Relaxed structures: MgCd2Te3

Films of MgCd2Te3 with (010) faces were cut to different thicknesses. Each has the bulk's composition, and bare surfaces. Indices refer to the conventional cell of the ordered crystal (Cc). On the cubic axes of the simpler crystal in which Mg and Cd aren't told apart, (010) is of the type {110}. The in-plane lattice was held at the bulk's, and all atoms relaxed.

The (010) surface of MgCd2Te3 (Cc), 6.9 Å film, relaxed in HSE06:
12
Lattice="8.0023 0.0007 0 -2.6709 7.5363 0 0 0 17.6125" pbc="T T F"
Te -0.002 2.8 6.319
Te 2.694 6.611 6.319
Mg 7.809 0.141 6.939
Cd 2.445 3.928 6.966
Te 4.152 2.725 8.84
Cd -1.107 3.611 8.806
Te -1.185 6.493 8.772
Cd 1.559 7.38 8.806
Cd 7.782 0.16 10.647
Mg 2.473 3.909 10.673
Te 0.028 2.843 11.294
Te 2.664 6.568 11.294

The (010) surface of MgCd2Te3 (Cc), 6.9 Å film, relaxed in PBEsol:
12
Lattice="7.9336 -0.0001 0 -2.6487 7.4688 0 0 0 17.6125" pbc="T T F"
Te -0.009 2.797 6.324
Te 2.647 6.551 6.323
Mg 7.73 0.147 6.991
Cd 2.418 3.896 7.013
Te 4.142 2.682 8.822
Cd -1.076 3.563 8.807
Te -1.149 6.417 8.791
Cd 1.567 7.298 8.806
Cd 7.709 0.162 10.6
Mg 2.439 3.881 10.621
Te 0.005 2.816 11.289
Te 2.633 6.531 11.288

The (010) surface of MgCd2Te3 (Cc), 6.9 Å film, relaxed in r2SCAN:
12
Lattice="7.999 0.0005 0 -2.6699 7.5325 0 0 0 17.6125" pbc="T T F"
Te -0.004 2.801 6.312
Te 2.69 6.608 6.312
Mg 7.804 0.142 6.94
Cd 2.436 3.932 6.989
Te 4.155 2.72 8.847
Cd -1.096 3.602 8.806
Te -1.179 6.486 8.766
Cd 1.569 7.369 8.806
Cd 7.77 0.166 10.624
Mg 2.469 3.908 10.672
Te 0.025 2.842 11.301
Te 2.661 6.568 11.301

The (010) surface of MgCd2Te3 (Cc), 13.7 Å film, relaxed in HSE06:
24
Lattice="8.0023 0.0007 0 -2.6709 7.5363 0 0 0 24.4743" pbc="T T F"
Te 2.659 6.634 6.243
Te -0.038 2.828 6.255
Mg 7.703 0.215 7.031
Cd 2.357 3.992 7.032
Cd -1.239 3.699 8.64
Cd 1.43 7.479 8.625
Te -1.26 6.548 8.807
Te 4.07 2.783 8.871
Te 0.081 2.803 11.045
Te 2.733 6.52 11.014
Mg 2.735 3.713 11.164
Cd -2.591 7.49 11.159
Mg -1.266 3.713 13.311
Cd 1.41 7.49 13.315
Te 4.082 2.803 13.429
Te -1.268 6.519 13.46
Te 0.068 2.783 15.603
Te 2.741 6.548 15.668
Cd 2.762 3.699 15.834
Cd -2.571 7.478 15.85
Mg 3.702 0.215 17.444
Cd 6.358 3.993 17.443
Te 3.963 2.828 18.22
Te -1.342 6.634 18.231

The (010) surface of MgCd2Te3 (Cc), 13.7 Å film, relaxed in PBEsol:
24
Lattice="7.9336 -0.0001 0 -2.6487 7.4688 0 0 0 24.4743" pbc="T T F"
Te -0.041 2.821 6.283
Te 2.617 6.573 6.279
Mg 7.613 0.231 7.134
Cd 2.32 3.967 7.119
Cd -1.221 3.662 8.656
Cd 1.425 7.405 8.65
Te 4.049 2.749 8.898
Te -1.231 6.477 8.867
Te 0.075 2.764 11.032
Te 2.717 6.47 11.013
Mg 2.714 3.674 11.179
Cd -2.562 7.417 11.18
Mg -1.253 3.674 13.296
Cd 1.405 7.417 13.294
Te 4.041 2.764 13.443
Te -1.25 6.47 13.461
Te 0.083 2.749 15.576
Te 2.735 6.477 15.608
Cd 2.746 3.662 15.818
Cd -2.542 7.405 15.824
Mg 3.646 0.231 17.341
Cd 6.287 3.967 17.356
Te 3.925 2.821 18.191
Te -1.35 6.573 18.196

The (010) surface of MgCd2Te3 (Cc), 13.7 Å film, relaxed in r2SCAN:
24
Lattice="7.999 0.0005 0 -2.6699 7.5325 0 0 0 24.4743" pbc="T T F"
Te -0.04 2.83 6.247
Te 2.654 6.632 6.238
Mg 7.693 0.221 7.041
Cd 2.342 4 7.058
Cd -1.233 3.694 8.637
Cd 1.434 7.47 8.625
Te -1.258 6.543 8.807
Te 4.071 2.779 8.875
Te 0.083 2.8 11.042
Te 2.734 6.514 11.014
Mg 2.737 3.707 11.165
Cd -2.587 7.485 11.161
Mg -1.263 3.707 13.309
Cd 1.413 7.485 13.314
Te 4.083 2.8 13.432
Te -1.265 6.513 13.461
Te 0.072 2.779 15.599
Te 2.742 6.543 15.668
Cd 2.766 3.695 15.837
Cd -2.565 7.47 15.85
Mg 3.693 0.22 17.433
Cd 6.341 4 17.416
Te 3.96 2.83 18.227
Te -1.345 6.632 18.237

The (010) surface of MgCd2Te3 (Cc), 20.6 Å film, relaxed in HSE06:
36
Lattice="8.0023 0.0007 0 -2.6709 7.5363 0 0 0 31.3361" pbc="T T F"
Te -0.071 2.851 6.232
Te 2.627 6.658 6.218
Mg 7.678 0.233 6.986
Cd 2.33 4.011 6.988
Cd -1.26 3.714 8.629
Cd 1.41 7.493 8.612
Te 4.045 2.8 8.822
Te -1.284 6.565 8.757
Te 0.052 2.824 11.04
Te 2.701 6.542 11.009
Mg 2.706 3.736 11.101
Cd -2.622 7.511 11.094
Te 4.075 2.811 13.345
Mg -1.282 3.725 13.334
Cd 1.39 7.504 13.341
Te -1.28 6.526 13.378
Te 0.031 2.811 15.637
Cd 2.715 3.74 15.659
Te 2.696 6.579 15.699
Cd -2.622 7.508 15.677
Te 4.056 2.758 17.958
Cd -1.276 3.735 17.995
Te -1.262 6.579 17.991
Mg 1.383 7.494 18.002
Cd 2.714 3.743 20.242
Mg -2.63 7.503 20.235
Te 0.035 2.774 20.327
Te 2.718 6.592 20.296
Te -1.292 6.568 22.514
Te 4.053 2.797 22.579
Cd -1.256 3.725 22.724
Cd 1.406 7.482 22.707
Cd 7.667 0.244 24.348
Mg 2.341 4.001 24.35
Te -0.039 2.89 25.118
Te 2.595 6.619 25.104

The (010) surface of MgCd2Te3 (Cc), 20.6 Å film, relaxed in PBEsol:
36
Lattice="7.9336 -0.0001 0 -2.6487 7.4688 0 0 0 31.3361" pbc="T T F"
Te -0.077 2.846 6.291
Te 2.581 6.599 6.285
Mg 7.587 0.249 7.114
Cd 2.293 3.986 7.103
Cd -1.242 3.677 8.679
Cd 1.405 7.419 8.672
Te -1.256 6.494 8.84
Te 4.025 2.766 8.875
Te 2.683 6.495 11.045
Te 0.043 2.787 11.062
Mg 2.684 3.698 11.139
Cd -2.595 7.439 11.136
Te 4.034 2.776 13.38
Mg -1.268 3.686 13.357
Te -1.264 6.476 13.399
Cd 1.38 7.434 13.355
Te 0.04 2.781 15.655
Cd 2.693 3.706 15.665
Te 2.682 6.515 15.681
Cd -2.598 7.441 15.671
Te 4.027 2.741 17.937
Cd -1.262 3.699 17.981
Te -1.257 6.51 17.957
Mg 1.375 7.42 17.979
Cd 2.696 3.704 20.2
Mg -2.607 7.433 20.197
Te 0.04 2.761 20.291
Te 2.686 6.522 20.274
Te 4.035 2.76 22.496
Te -1.266 6.5 22.461
Cd -1.237 3.685 22.664
Cd 1.401 7.411 22.657
Cd 7.584 0.252 24.233
Mg 2.295 3.983 24.222
Te 2.565 6.581 25.045
Te -0.062 2.864 25.051

The (010) surface of MgCd2Te3 (Cc), 20.6 Å film, relaxed in r2SCAN:
36
Lattice="7.999 0.0005 0 -2.6699 7.5325 0 0 0 31.3361" pbc="T T F"
Te -0.074 2.854 6.228
Te 2.621 6.656 6.214
Mg 7.666 0.239 6.998
Cd 2.315 4.02 7.015
Cd -1.254 3.709 8.631
Cd 1.414 7.485 8.614
Te 4.046 2.797 8.827
Te -1.282 6.56 8.757
Te 0.053 2.822 11.043
Te 2.702 6.537 11.01
Mg 2.707 3.73 11.104
Cd -2.619 7.506 11.094
Te 4.074 2.809 13.349
Mg -1.282 3.721 13.336
Cd 1.391 7.5 13.341
Te -1.278 6.521 13.377
Te 0.032 2.809 15.638
Cd 2.715 3.737 15.662
Te 2.697 6.575 15.698
Cd -2.619 7.503 15.674
Te 4.057 2.755 17.959
Cd -1.273 3.733 17.995
Te -1.261 6.575 17.988
Mg 1.383 7.488 18
Cd 2.715 3.74 20.242
Mg -2.627 7.496 20.232
Te 0.037 2.771 20.326
Te 2.717 6.589 20.293
Te -1.289 6.563 22.509
Te 4.053 2.794 22.579
Cd -1.251 3.719 22.722
Cd 1.41 7.475 22.705
Cd 7.65 0.254 24.321
Mg 2.332 4.005 24.339
Te -0.044 2.89 25.122
Te 2.59 6.62 25.108
